Computed properties of MnFePd2Ni4 (Pmm2)

The starting structure is that of Ni3Fe (Pm-3m), with 1/3 of the Ni replaced by Pd and 1/2 of the Fe replaced by Mn in one ordered arrangement.

We optimised the atoms and lattice with plane-wave r2SCAN in VASP, keeping the symmetry. For comparison we relaxed it with PBEsol (VASP) and the machine-learned potential PET-OMat-S.

Computing times, on virtual CPUs of a shared Intel Xeon server
Method | k-points | One run
r2SCAN (VASP) | 10×10×5 | not given
r2SCAN (GPAW) | 10×10×5 | 35 min on 8 CPUs
PBEsol (VASP) | 10×10×5 | not given
PET-OMat-S | n/a | under 1 s on 1 CPU
PBEsol+DMFT (w2dynamics) | 10×10×6 | not given
One run is the wall time to compute the 8-atom cell from scratch, at fixed geometry with those k-points, plus any analysis of its bands, orbitals and charges, which differs between methods. DMFT's k-points and times are for primitive cells, which can have fewer atoms, and one run covers its bands and all the iterations of its loop.

r2SCAN tends to overstate a metal's moments. The formation energy's elemental references include antiferromagnetic fcc Mn. The spins were started parallel, and another order may lie lower.

{"space_group": "Pmm2 (No. 25)", "abc_angstrom": [3.647, 3.675, 7.333], "angles": [90, 90, 90], "sites": [["Mn", "1a", 0, 0, 0.01], ["Fe", "1a", 0, 0, 0.4887], ["Ni", "1b", 0, 0.5, 0.2449], ["Ni", "1d", 0.5, 0.5, 0.0087], ["Ni", "1c", 0.5, 0, 0.2452], ["Ni", "1b", 0, 0.5, 0.7554], ["Pd", "1d", 0.5, 0.5, 0.4905], ["Pd", "1c", 0.5, 0, 0.7567]]}

Formation energy (eV/atom): r2SCAN gives −0.168, PBEsol gives −0.065, PET-OMat-S gives −0.095
Spin moment per atom (μB): r2SCAN gives 1.31, PBEsol gives 1.21
Volume per atom (Å³): r2SCAN gives 12.29, PBEsol gives 11.93, PET-OMat-S gives 12.40
Bulk modulus (GPa): PET-OMat-S gives 130

It has no band gap in r2SCAN, and the states at the Fermi level are mainly Ni d. r2SCAN-L in the program VASP has no result, as it failed a test of convergence. Dynamical mean-field theory (PBEsol+DMFT in w2dynamics; U = 6.6 eV and J = 0.82 eV on Fe d; U = 6 eV and J = 0.76 eV on Mn d; U = 8.5 eV and J = 0.93 eV on Ni d; U = 5.1 eV and J = 0.7 eV on Pd d) describes the paramagnet at 600 K. Such results depend on U and J. The paramagnet is a bad metal, in which d electrons of Mn and Fe scatter too strongly to form quasiparticles, so it has no mass enhancement. It has unscreened d moments of up to 3.7 μB.

At 0 K, PET-OMat-S finds no imaginary vibration in a supercell of 32 atoms.